Relaxed structures: TiMoAl6

Biaxial strain was applied to TiMoAl6 in the (001) plane. Positive strain is tensile. The atoms and the rest of the lattice relaxed, so that the only stress is the imposed one.

TiMoAl6 (P4/mmm), relaxed in PBEsol (GPAW):
{"group": "P4/mmm", "cell": {"a": 3.79, "c": 8.426}, "sites": [["Al", "1b", 0, 0, 0.5], ["Al", "1c", 0.5, 0.5, 0], ["Al", "4i", 0, 0.5, 0.2512], ["Mo", "1a", 0, 0, 0], ["Ti", "1d", 0.5, 0.5, 0.5]]}

TiMoAl6 (P4/mmm), -1.2% biaxial strain in the (001) plane, relaxed in PBEsol (GPAW):
{"group": "P4/mmm", "cell": {"a": 3.745, "c": 8.47}, "sites": [["Al", "1b", 0, 0, 0.5], ["Al", "1c", 0.5, 0.5, 0], ["Al", "4i", 0, 0.5, 0.2516], ["Mo", "1a", 0, 0, 0], ["Ti", "1d", 0.5, 0.5, 0.5]]}

TiMoAl6 (P4/mmm), -2.4% biaxial strain in the (001) plane, relaxed in PBEsol (GPAW):
{"group": "P4/mmm", "cell": {"a": 3.699, "c": 8.514}, "sites": [["Al", "1b", 0, 0, 0.5], ["Al", "1c", 0.5, 0.5, 0], ["Al", "4i", 0, 0.5, 0.2518], ["Mo", "1a", 0, 0, 0], ["Ti", "1d", 0.5, 0.5, 0.5]]}

TiMoAl6 (P4/mmm), -3.6% biaxial strain in the (001) plane, relaxed in PBEsol (GPAW):
{"group": "P4/mmm", "cell": {"a": 3.654, "c": 8.554}, "sites": [["Al", "1b", 0, 0, 0.5], ["Al", "1c", 0.5, 0.5, 0], ["Al", "4i", 0, 0.5, 0.2521], ["Mo", "1a", 0, 0, 0], ["Ti", "1d", 0.5, 0.5, 0.5]]}

TiMoAl6 (P4/mmm), -3.6% biaxial strain in the (001) plane, other dimensions held, relaxed in PBEsol (GPAW):
{"group": "P4/mmm", "cell": {"a": 3.654, "c": 8.426}, "sites": [["Al", "1b", 0, 0, 0.5], ["Al", "1c", 0.5, 0.5, 0], ["Al", "4i", 0, 0.5, 0.2522], ["Mo", "1a", 0, 0, 0], ["Ti", "1d", 0.5, 0.5, 0.5]]}
